Relaxed structures: CoPd2Ni

In CoPd2Ni, every Pd atom was replaced by Fe or In. Each began in the structure of CoPd2Ni, and the atoms and the lattice relaxed within its symmetry.

CoFe2Ni (P4/mmm), spin-polarized, relaxed in PBE (VASP):
{"group": "P4/mmm", "cell": {"a": 3.642, "c": 3.413}, "sites": [["Co", "1c", 0.5, 0.5, 0], ["Fe", "2e", 0, 0.5, 0.5], ["Ni", "1a", 0, 0, 0]]}

CoIn2Ni (P4/mmm), spin-polarized, relaxed in PBE (VASP):
{"group": "P4/mmm", "cell": {"a": 4.432, "c": 3.172}, "sites": [["Co", "1c", 0.5, 0.5, 0], ["In", "2e", 0, 0.5, 0.5], ["Ni", "1a", 0, 0, 0]]}

CoFe2Ni (P4/mmm), held on the lattice of CoPd2Ni, spin-polarized, relaxed in PBE (VASP):
{"group": "P4/mmm", "cell": {"a": 3.822, "c": 3.635}, "sites": [["Co", "1c", 0.5, 0.5, 0], ["Fe", "2e", 0, 0.5, 0.5], ["Ni", "1a", 0, 0, 0]]}
